Relaxed structures: Ba2Cu4AsSb3

In Ba2Cu4AsSb3, one Sb atom in 9 (4-fold site) was replaced by P, Cd or Pb. All runs used one cell of 30 atoms, in which the atoms and the lattice relaxed.

Ba2Cu4AsSb3 (C222), relaxed in r2SCAN (VASP):
{"group": "C222", "cell": {"a": 6.544, "b": 6.547, "c": 10.625}, "sites": [["As", "2d", 0, 0, 0.5], ["Ba", "4k", 0.25, 0.25, 0.752], ["Cu", "2a", 0, 0, 0], ["Cu", "2b", 0, 0.5, 0], ["Cu", "4k", 0.25, 0.25, 0.3821], ["Sb", "2c", 0, 0.5, 0.5], ["Sb", "4k", 0.25, 0.25, 0.1288]]}

Ba2Cu4AsSb3 (C222), relaxed in PBEsol (VASP):
{"group": "C222", "cell": {"a": 6.46, "b": 6.464, "c": 10.494}, "sites": [["As", "2d", 0, 0, 0.5], ["Ba", "4k", 0.25, 0.25, 0.7522], ["Cu", "2a", 0, 0, 0], ["Cu", "2b", 0, 0.5, 0], ["Cu", "4k", 0.25, 0.25, 0.3802], ["Sb", "2c", 0, 0.5, 0.5], ["Sb", "4k", 0.25, 0.25, 0.1287]]}

P substituting for Sb (4-fold site) in Ba2Cu4AsSb3 (C222), 1 in 9, relaxed in r2SCAN (VASP):
{"group": "C222", "cell": {"a": 6.526, "b": 19.558, "c": 10.5}, "sites": [["As", "2d", 0, 0, 0.5], ["As", "4h", 0, 0.3306, 0.5], ["Ba", "4k", 0.25, 0.25, 0.7513], ["Ba", "8l", 0.2468, 0.4179, 0.254], ["Cu", "2a", 0, 0, 0], ["Cu", "2b", 0, 0.5, 0], ["Cu", "4g", 0, 0.1646, 0], ["Cu", "4g", 0, 0.3354, 0], ["Cu", "4k", 0.25, 0.25, 0.383], ["Cu", "8l", 0.2265, 0.4231, 0.6035], ["P", "2c", 0, 0.5, 0.5], ["Sb", "4h", 0, 0.1643, 0.5], ["Sb", "4k", 0.25, 0.25, 0.1273], ["Sb", "8l", 0.2498, 0.4174, 0.868]]}

P substituting for Sb (4-fold site) in Ba2Cu4AsSb3 (C222), 1 in 9, relaxed in PBEsol (VASP):
{"group": "C222", "cell": {"a": 6.448, "b": 19.319, "c": 10.352}, "sites": [["As", "2d", 0, 0, 0.5], ["As", "4h", 0, 0.3311, 0.5], ["Ba", "4k", 0.25, 0.25, 0.7515], ["Ba", "8l", 0.2466, 0.4178, 0.2541], ["Cu", "2a", 0, 0, 0], ["Cu", "2b", 0, 0.5, 0], ["Cu", "4g", 0, 0.1643, 0], ["Cu", "4g", 0, 0.3358, 0], ["Cu", "4k", 0.25, 0.25, 0.3812], ["Cu", "8l", 0.2273, 0.4232, 0.6065], ["P", "2c", 0, 0.5, 0.5], ["Sb", "4h", 0, 0.1644, 0.5], ["Sb", "4k", 0.25, 0.25, 0.1269], ["Sb", "8l", 0.2498, 0.0826, 0.8671]]}

Cd substituting for Sb (4-fold site) in Ba2Cu4AsSb3 (C222), 1 in 9, relaxed in r2SCAN (VASP):
{"group": "C222", "cell": {"a": 6.542, "b": 19.611, "c": 10.628}, "sites": [["As", "2d", 0, 0, 0.5], ["As", "4h", 0, 0.343, 0.5], ["Ba", "4k", 0.25, 0.25, 0.7491], ["Ba", "8l", 0.2483, 0.0842, 0.2474], ["Cd", "2c", 0, 0.5, 0.5], ["Cu", "2a", 0, 0, 0], ["Cu", "2b", 0, 0.5, 0], ["Cu", "4g", 0, 0.1663, 0], ["Cu", "4g", 0, 0.3339, 0], ["Cu", "4k", 0.25, 0.25, 0.3806], ["Cu", "8l", 0.2385, 0.0836, 0.6192], ["Sb", "4h", 0, 0.1676, 0.5], ["Sb", "4k", 0.25, 0.25, 0.1279], ["Sb", "8l", 0.2487, 0.4174, 0.8697]]}

Cd substituting for Sb (4-fold site) in Ba2Cu4AsSb3 (C222), 1 in 9, relaxed in PBEsol (VASP):
{"group": "C222", "cell": {"a": 6.456, "b": 19.373, "c": 10.491}, "sites": [["As", "2d", 0, 0, 0.5], ["As", "4h", 0, 0.3399, 0.5], ["Ba", "4k", 0.25, 0.25, 0.7503], ["Ba", "8l", 0.2487, 0.0842, 0.2481], ["Cd", "2c", 0, 0.5, 0.5], ["Cu", "2a", 0, 0, 0], ["Cu", "2b", 0, 0.5, 0], ["Cu", "4g", 0, 0.1658, 0], ["Cu", "4g", 0, 0.3341, 0], ["Cu", "4k", 0.25, 0.25, 0.3794], ["Cu", "8l", 0.2401, 0.0836, 0.62], ["Sb", "4h", 0, 0.1678, 0.5], ["Sb", "4k", 0.25, 0.25, 0.1277], ["Sb", "8l", 0.2487, 0.4174, 0.8696]]}

Pb substituting for Sb (4-fold site) in Ba2Cu4AsSb3 (C222), 1 in 9, relaxed in r2SCAN (VASP):
{"group": "C222", "cell": {"a": 6.553, "b": 19.689, "c": 10.645}, "sites": [["As", "2d", 0, 0, 0.5], ["As", "4h", 0, 0.3365, 0.5], ["Ba", "4k", 0.25, 0.25, 0.7507], ["Ba", "8l", 0.2498, 0.0839, 0.2463], ["Cu", "2a", 0, 0, 0], ["Cu", "2b", 0, 0.5, 0], ["Cu", "4g", 0, 0.168, 0], ["Cu", "4g", 0, 0.332, 0], ["Cu", "4k", 0.25, 0.25, 0.3834], ["Cu", "8l", 0.2394, 0.0846, 0.6226], ["Pb", "2c", 0, 0.5, 0.5], ["Sb", "4h", 0, 0.1668, 0.5], ["Sb", "4k", 0.25, 0.25, 0.1298], ["Sb", "8l", 0.2498, 0.4164, 0.8725]]}

Pb substituting for Sb (4-fold site) in Ba2Cu4AsSb3 (C222), 1 in 9, relaxed in PBEsol (VASP):
{"group": "C222", "cell": {"a": 6.475, "b": 19.45, "c": 10.502}, "sites": [["As", "2d", 0, 0, 0.5], ["As", "4h", 0, 0.3356, 0.5], ["Ba", "4k", 0.25, 0.25, 0.7519], ["Ba", "8l", 0.2496, 0.0838, 0.2464], ["Cu", "2a", 0, 0, 0], ["Cu", "2b", 0, 0.5, 0], ["Cu", "4g", 0, 0.1675, 0], ["Cu", "4g", 0, 0.3325, 0], ["Cu", "4k", 0.25, 0.25, 0.3809], ["Cu", "8l", 0.2401, 0.0848, 0.623], ["Pb", "2c", 0, 0.5, 0.5], ["Sb", "4h", 0, 0.1673, 0.5], ["Sb", "4k", 0.25, 0.25, 0.1292], ["Sb", "8l", 0.2496, 0.4166, 0.8723]]}
